Crystal record: Fe4Co3Mn (I4/mmm)

Fe4Co3Mn was derived from Fe4Co3Pd (I4/mmm; itself made from CoFe by substitution) by replacing Pd by Mn.

Structure relaxed by PBEsol in the program VASP. Also run on that structure: BEEF-vdW (VASP). Relaxed separately: the machine-learned potential MACE-MPA-0.

Computing times, on virtual CPUs of a shared Intel Xeon server
Method | k-points | One run
PBEsol (VASP) | 10×10×10 | not given
BEEF-vdW (VASP) | 10×10×10 | not given
RPA@PBEsol (VASP) | n/a | not given
MACE-MPA-0 | n/a | under 1 s on 1 CPU
PBEsol+DMFT (w2dynamics) | 12×12×12 | 16 min on 16 CPUs
One run is the wall time to compute the 8-atom cell from scratch, at fixed geometry with those k-points, plus any analysis of its bands, orbitals and charges, which differs between methods. The RPA's time for a cell covers about twenty starts of its program, on the primitive cell and several k-meshes, which count as one run. DMFT's k-points and times are for primitive cells, which can have fewer atoms, and one run covers its bands and all the iterations of its loop.

The formation energy's elemental references include antiferromagnetic fcc Mn. BEEF-vdW is a GGA with nonlocal correlation for dispersion forces, fitted with surface chemistry in mind. The spins were started parallel, and another order may lie lower.

The crystal is tetragonal (I4/mmm). Its primitive cell in JSON:
{"lattice_angstrom": [[0.0, -3.9609, 0.0], [-3.9609, 0.0, 0.0], [1.9804, -1.9804, -5.5957]], "species": ["Fe", "Fe", "Fe", "Fe", "Co", "Co", "Co", "Mn"], "fractional": [[0.875, 0.625, 0.2499], [0.625, 0.875, 0.7501], [0.375, 0.125, 0.2499], [0.125, 0.375, 0.7501], [0.7501, 0.2499, 0.4998], [0.5, 0.5, 0.0], [0.2499, 0.7501, 0.5002], [0.0, 0.0, 0.0]]}

Property | Method and value
Formation energy (eV/atom) | PBEsol gives 0.039, MACE-MPA-0 gives 0.013
Spin moment per atom (μB) | PBEsol gives 2.15, BEEF-vdW gives 2.19
Volume per atom (Å³) | PBEsol gives 10.97, MACE-MPA-0 gives 11.57
Bulk modulus (GPa) | MACE-MPA-0 gives 180

It has no band gap in PBEsol, and the states at the Fermi level are mainly Fe d, Mn d and Co d. Dynamical mean-field theory (PBEsol+DMFT in w2dynamics; U = 7.3 eV and J = 0.88 eV on Co d; U = 6.6 eV and J = 0.82 eV on Fe d; U = 6 eV and J = 0.76 eV on Mn d) describes the paramagnet at 600 K. Such results depend on U and J. The paramagnet is a bad metal, in which d electrons of Fe scatter too strongly to form quasiparticles, so it has no mass enhancement. It has unscreened d moments of up to 2.0 μB.

At 0 K, MACE-MPA-0 finds no imaginary vibration in a supercell of 64 atoms. In PBEsol it is unstable against its elements. The RPA's numerical error is about 5 meV per atom in a crystal with a clear gap and 15 in one without (40 in a magnetic metal), or at times three times that, so it doesn't resolve smaller differences. Its formation energies count from magnetic elements whose own energies can be 0.1 to 0.2 eV per atom off. In RPA@PBEsol (VASP), at the PBEsol geometry and so with some strain energy, this crystal's formation energy from the elements is −0.018 eV/atom.